Relaxed structures: Co6Al5Si

In Co6Al5Si, every Co atom was replaced by Ni, Ru or Ir. Each began in the structure of Co6Al5Si, and the atoms and the lattice relaxed within its symmetry.

Co6Al5Si (Cmmm), spin-polarized, relaxed in r2SCAN (doubtful):
{"group": "Cmmm", "cell": {"a": 3.977, "b": 11.931, "c": 5.638}, "sites": [["Al", "2b", 0, 0.5, 0], ["Al", "4i", 0, 0.1671, 0], ["Al", "4j", 0, 0.1687, 0.5], ["Co", "4k", 0, 0, 0.2594], ["Co", "8n", 0, 0.3372, 0.2543], ["Si", "2c", 0, 0.5, 0.5]]}

Co6Al5Si (Cmmm), spin-polarized, relaxed in HSE06 (doubtful):
{"group": "Cmmm", "cell": {"a": 3.989, "b": 11.963, "c": 5.64}, "sites": [["Al", "2b", 0, 0.5, 0], ["Al", "4i", 0, 0.1673, 0], ["Al", "4j", 0, 0.1687, 0.5], ["Co", "4k", 0, 0, 0.2596], ["Co", "8n", 0, 0.3374, 0.2549], ["Si", "2c", 0, 0.5, 0.5]]}

Co6Al5Si (Cmmm), spin-polarized, relaxed in HSEsol (doubtful):
{"group": "Cmmm", "cell": {"a": 3.95, "b": 11.85, "c": 5.598}, "sites": [["Al", "2b", 0, 0.5, 0], ["Al", "4i", 0, 0.1673, 0], ["Al", "4j", 0, 0.1686, 0.5], ["Co", "4k", 0, 0, 0.2594], ["Co", "8n", 0, 0.3373, 0.2547], ["Si", "2c", 0, 0.5, 0.5]]}

Ni6Al5Si (Cmmm), relaxed in HSE06:
{"group": "Cmmm", "cell": {"a": 4.015, "b": 12.058, "c": 5.742}, "sites": [["Al", "2b", 0, 0.5, 0], ["Al", "4i", 0, 0.1683, 0], ["Al", "4j", 0, 0.1694, 0.5], ["Ni", "4k", 0, 0, 0.2619], ["Ni", "8n", 0, 0.3403, 0.2562], ["Si", "2c", 0, 0.5, 0.5]]}

Ni6Al5Si (Cmmm), relaxed in HSEsol:
{"group": "Cmmm", "cell": {"a": 3.986, "b": 11.969, "c": 5.7}, "sites": [["Al", "2b", 0, 0.5, 0], ["Al", "4i", 0, 0.1682, 0], ["Al", "4j", 0, 0.1693, 0.5], ["Ni", "4k", 0, 0, 0.262], ["Ni", "8n", 0, 0.3402, 0.2562], ["Si", "2c", 0, 0.5, 0.5]]}

Ru6Al5Si (Cmmm), relaxed in HSE06:
{"group": "Cmmm", "cell": {"a": 4.176, "b": 12.535, "c": 5.923}, "sites": [["Al", "2b", 0, 0.5, 0], ["Al", "4i", 0, 0.1662, 0], ["Al", "4j", 0, 0.1708, 0.5], ["Ru", "4k", 0, 0, 0.2598], ["Ru", "8n", 0, 0.3369, 0.2522], ["Si", "2c", 0, 0.5, 0.5]]}

Ru6Al5Si (Cmmm), relaxed in HSEsol:
{"group": "Cmmm", "cell": {"a": 4.152, "b": 12.463, "c": 5.89}, "sites": [["Al", "2b", 0, 0.5, 0], ["Al", "4i", 0, 0.1662, 0], ["Al", "4j", 0, 0.1707, 0.5], ["Ru", "4k", 0, 0, 0.2596], ["Ru", "8n", 0, 0.3368, 0.2522], ["Si", "2c", 0, 0.5, 0.5]]}

Ir6Al5Si (Cmmm), unstable to distortion according to a learned potential, relaxed in r2SCAN:
{"group": "Cmmm", "cell": {"a": 4.268, "b": 12.808, "c": 5.873}, "sites": [["Al", "2b", 0, 0.5, 0], ["Al", "4i", 0, 0.1676, 0], ["Al", "4j", 0, 0.1704, 0.5], ["Ir", "4k", 0, 0, 0.2566], ["Ir", "8n", 0, 0.3381, 0.2526], ["Si", "2c", 0, 0.5, 0.5]]}

Ir6Al5Si (Cmmm), unstable to distortion according to a learned potential, relaxed in HSE06:
{"group": "Cmmm", "cell": {"a": 4.25, "b": 12.747, "c": 5.875}, "sites": [["Al", "2b", 0, 0.5, 0], ["Al", "4i", 0, 0.1677, 0], ["Al", "4j", 0, 0.1703, 0.5], ["Ir", "4k", 0, 0, 0.2566], ["Ir", "8n", 0, 0.3383, 0.2527], ["Si", "2c", 0, 0.5, 0.5]]}

Ir6Al5Si (Cmmm), unstable to distortion according to a learned potential, relaxed in HSEsol:
{"group": "Cmmm", "cell": {"a": 4.226, "b": 12.675, "c": 5.849}, "sites": [["Al", "2b", 0, 0.5, 0], ["Al", "4i", 0, 0.1676, 0], ["Al", "4j", 0, 0.1701, 0.5], ["Ir", "4k", 0, 0, 0.2565], ["Ir", "8n", 0, 0.338, 0.2527], ["Si", "2c", 0, 0.5, 0.5]]}

Ir6Al5Si (Cmmm), held on the lattice of Co6Al5Si, relaxed in PBEsol:
{"group": "Cmmm", "cell": {"a": 3.976, "b": 11.93, "c": 5.607}, "sites": [["Al", "2b", 0, 0.5, 0], ["Al", "4i", 0, 0.1671, 0], ["Al", "4j", 0, 0.1688, 0.5], ["Ir", "4k", 0, 0, 0.2546], ["Ir", "8n", 0, 0.3355, 0.2514], ["Si", "2c", 0, 0.5, 0.5]]}

Ir6Al5Si (Cmmm), held on the lattice of Co6Al5Si, relaxed in r2SCAN:
{"group": "Cmmm", "cell": {"a": 3.977, "b": 11.931, "c": 5.638}, "sites": [["Al", "2b", 0, 0.5, 0], ["Al", "4i", 0, 0.167, 0], ["Al", "4j", 0, 0.1687, 0.5], ["Ir", "4k", 0, 0, 0.2546], ["Ir", "8n", 0, 0.3354, 0.2515], ["Si", "2c", 0, 0.5, 0.5]]}

Ir6Al5Si (Cmmm), held on the lattice of Co6Al5Si, relaxed in HSE06:
{"group": "Cmmm", "cell": {"a": 3.989, "b": 11.964, "c": 5.64}, "sites": [["Al", "2b", 0, 0.5, 0], ["Al", "4i", 0, 0.1671, 0], ["Al", "4j", 0, 0.1688, 0.5], ["Ir", "4k", 0, 0, 0.2547], ["Ir", "8n", 0, 0.3355, 0.2516], ["Si", "2c", 0, 0.5, 0.5]]}

Ir6Al5Si (Cmmm), held on the lattice of Co6Al5Si, relaxed in HSEsol:
{"group": "Cmmm", "cell": {"a": 3.95, "b": 11.849, "c": 5.598}, "sites": [["Al", "2b", 0, 0.5, 0], ["Al", "4i", 0, 0.1671, 0], ["Al", "4j", 0, 0.1686, 0.5], ["Ir", "4k", 0, 0, 0.2545], ["Ir", "8n", 0, 0.3353, 0.2515], ["Si", "2c", 0, 0.5, 0.5]]}
